Relaxed structures: SrNiCuZn

In SrNiCuZn, one Ni atom in 8 was replaced by Mn, Co or Pt. All runs used one cell of 32 atoms, in which the atoms and the lattice relaxed.

Mn substituting for Ni in SrNiCuZn (R3m), 1 in 8, spin-polarized, relaxed in r2SCAN:
{"group": "R3m", "cell": {"a": 8.418, "c": 31.57}, "sites": [["Cu", "3a", 0, 0, 0.4049], ["Cu", "3a", 0, 0, 0.9058], ["Cu", "9b", 0.0013, 0.5006, 0.4066], ["Cu", "9b", 0.1668, 0.3336, 0.2399], ["Mn", "3a", 0, 0, 0.0959], ["Ni", "3a", 0, 0, 0.5924], ["Ni", "9b", 0.0001, 0.5, 0.5931], ["Ni", "9b", 0.1678, 0.3357, 0.426], ["Sr", "3a", 0, 0, 0.4989], ["Sr", "3a", 0, 0, 0.9973], ["Sr", "9b", 0.008, 0.504, 0.5014], ["Sr", "9b", 0.1668, 0.3336, 0.3331], ["Zn", "3a", 0, 0, 0.2519], ["Zn", "3a", 0, 0, 0.7534], ["Zn", "9b", 0.0004, 0.5002, 0.2526], ["Zn", "9b", 0.1712, 0.3423, 0.0839]]}

Mn substituting for Ni in SrNiCuZn (R3m), 1 in 8, spin-polarized, relaxed in PBEsol:
{"group": "R3m", "cell": {"a": 8.362, "c": 31.084}, "sites": [["Cu", "3a", 0, 0, 0.4047], ["Cu", "3a", 0, 0, 0.9054], ["Cu", "9b", 0.1668, 0.3336, 0.2392], ["Cu", "9b", 0.1669, 0.3338, 0.7395], ["Mn", "3a", 0, 0, 0.0957], ["Ni", "3a", 0, 0, 0.5932], ["Ni", "9b", 0.0001, 0.5, 0.5937], ["Ni", "9b", 0.1677, 0.3354, 0.4265], ["Sr", "3a", 0, 0, 0.4992], ["Sr", "3a", 0, 0, 0.9979], ["Sr", "9b", 0.0061, 0.5031, 0.5011], ["Sr", "9b", 0.1668, 0.3337, 0.3331], ["Zn", "3a", 0, 0, 0.2518], ["Zn", "3a", 0, 0, 0.7526], ["Zn", "9b", 0.0004, 0.5002, 0.2526], ["Zn", "9b", 0.1702, 0.3403, 0.0843]]}

Co substituting for Ni in SrNiCuZn (R3m), 1 in 8, relaxed in r2SCAN:
{"group": "R3m", "cell": {"a": 8.37, "c": 31.407}, "sites": [["Co", "3a", 0, 0, 0.9081], ["Cu", "3a", 0, 0, 0.0941], ["Cu", "3a", 0, 0, 0.5937], ["Cu", "9b", 0.0012, 0.5006, 0.5939], ["Cu", "9b", 0.1667, 0.3333, 0.4271], ["Ni", "3a", 0, 0, 0.4068], ["Ni", "9b", 0.0005, 0.5003, 0.9071], ["Ni", "9b", 0.1667, 0.3334, 0.7403], ["Sr", "3a", 0, 0, 0.0004], ["Sr", "3a", 0, 0, 0.5002], ["Sr", "9b", 0.0001, 0.5001, 0.0003], ["Sr", "9b", 0.002, 0.501, 0.5003], ["Zn", "3a", 0, 0, 0.2481], ["Zn", "3a", 0, 0, 0.7469], ["Zn", "9b", 0, 0.5, 0.7475], ["Zn", "9b", 0.1669, 0.3338, 0.5805]]}

Co substituting for Ni in SrNiCuZn (R3m), 1 in 8, relaxed in PBEsol:
{"group": "R3m", "cell": {"a": 8.328, "c": 30.947}, "sites": [["Co", "3a", 0, 0, 0.0926], ["Cu", "3a", 0, 0, 0.4058], ["Cu", "3a", 0, 0, 0.9055], ["Cu", "9b", 0.1667, 0.3333, 0.2391], ["Cu", "9b", 0.1673, 0.3346, 0.739], ["Ni", "3a", 0, 0, 0.5937], ["Ni", "9b", 0.0001, 0.5, 0.5936], ["Ni", "9b", 0.1669, 0.3338, 0.4267], ["Sr", "3a", 0, 0, 0.4998], ["Sr", "3a", 0, 0, 0.9998], ["Sr", "9b", 0.1667, 0.3334, 0.3331], ["Sr", "9b", 0.1678, 0.3355, 0.833], ["Zn", "3a", 0, 0, 0.2529], ["Zn", "3a", 0, 0, 0.7517], ["Zn", "9b", 0.0003, 0.5002, 0.7527], ["Zn", "9b", 0.1667, 0.3334, 0.5857]]}

Pt substituting for Ni in SrNiCuZn (R3m), 1 in 8, relaxed in r2SCAN:
{"group": "R3m", "cell": {"a": 8.413, "c": 31.45}, "sites": [["Cu", "3a", 0, 0, 0.4052], ["Cu", "3a", 0, 0, 0.9066], ["Cu", "9b", 0.0057, 0.5028, 0.4056], ["Cu", "9b", 0.1667, 0.3334, 0.2396], ["Ni", "3a", 0, 0, 0.5922], ["Ni", "9b", 0, 0.5, 0.5928], ["Ni", "9b", 0.1671, 0.3341, 0.4259], ["Pt", "3a", 0, 0, 0.0985], ["Sr", "3a", 0, 0, 0.4995], ["Sr", "3a", 0, 0, 0.9999], ["Sr", "9b", 0.1669, 0.3338, 0.3326], ["Sr", "9b", 0.1671, 0.3342, 0.8332], ["Zn", "3a", 0, 0, 0.2527], ["Zn", "3a", 0, 0, 0.7525], ["Zn", "9b", 0.1667, 0.3335, 0.5858], ["Zn", "9b", 0.1704, 0.3408, 0.0856]]}

Pt substituting for Ni in SrNiCuZn (R3m), 1 in 8, relaxed in PBEsol:
{"group": "R3m", "cell": {"a": 8.37, "c": 31.006}, "sites": [["Cu", "3a", 0, 0, 0.4048], ["Cu", "3a", 0, 0, 0.906], ["Cu", "9b", 0.0052, 0.5026, 0.4051], ["Cu", "9b", 0.1667, 0.3334, 0.2391], ["Ni", "3a", 0, 0, 0.5929], ["Ni", "9b", 0, 0.5, 0.5934], ["Ni", "9b", 0.1671, 0.3342, 0.4264], ["Pt", "3a", 0, 0, 0.0988], ["Sr", "3a", 0, 0, 0.4995], ["Sr", "3a", 0, 0, 0.9998], ["Sr", "9b", 0.1669, 0.3337, 0.8333], ["Sr", "9b", 0.1669, 0.3338, 0.3327], ["Zn", "3a", 0, 0, 0.2526], ["Zn", "3a", 0, 0, 0.7522], ["Zn", "9b", 0.1667, 0.3335, 0.5857], ["Zn", "9b", 0.1703, 0.3406, 0.0854]]}
